GeScInSe4 (I-4m2)

GeScInSe4 was derived from GeBiSbTe4 (I-4m2; itself made from GeSb2Te4 by substitution) by replacing Te by Se, then replacing Bi by Sc, then replacing Sb by In.

How was it computed?
VASP relaxed the cell in PBEsol, with PBE PAW potentials (Sc_sv, Ge_d, Se, In_d), a 500 eV cutoff, Gaussian smearing of 0.1 eV. A copy was also relaxed with the machine-learned potential PET-OMat-S and PBE (GPAW).

Computing times, on virtual CPUs of a shared server
Method | k-points | One run
PBEsol (VASP) | 9×9×9 | not given
PBE (GPAW) | 9×9×9 | 4.7 min on 4 CPUs
TPSS (VASP) | 9×9×9 | not given
PET-OMat-S | n/a | under 1 s on 1 CPU
One run is the wall time to compute the 7-atom cell from scratch, at fixed geometry with those k-points, plus any analysis of its bands, orbitals and charges, which differs between methods.

A machine-learned potential finds that this structure, once disturbed, distorts and gains at least 7 meV per atom. The density of states is a broadened average over interpolated bands, and can be 20% or more from the value at the Fermi level itself.

Where are the atoms?
The crystal is tetragonal (I-4m2). Its primitive cell in extended XYZ format, in Å:
7
Lattice="-2.7411 2.7411 5.4779 2.7411 -2.7411 5.4779 2.7411 2.7411 -5.4779" pbc="T T T"
Ge 0 0 0
In 0 0 5.478
Se 2.741 0 5.425
Se 0 0 2.692
Se 2.741 0 0.053
Se 0 0 8.264
Sc 2.741 0 2.739

What does the calculation predict?
Formation energy (eV/atom): PBEsol gives −0.741, PET-OMat-S gives −0.727, PBE gives −0.734
Volume per atom (Å³): PBEsol gives 23.52, PET-OMat-S gives 24.80, PBE gives 24.67
Density of states at E_F (states/eV per atom): PBEsol gives 0.22, PBE gives 0.24

It has no band gap in PBEsol.

What is known of its stability?
At 0 K, PET-OMat-S finds it unstable, with imaginary vibration at the zone centre (down to 67i cm⁻¹).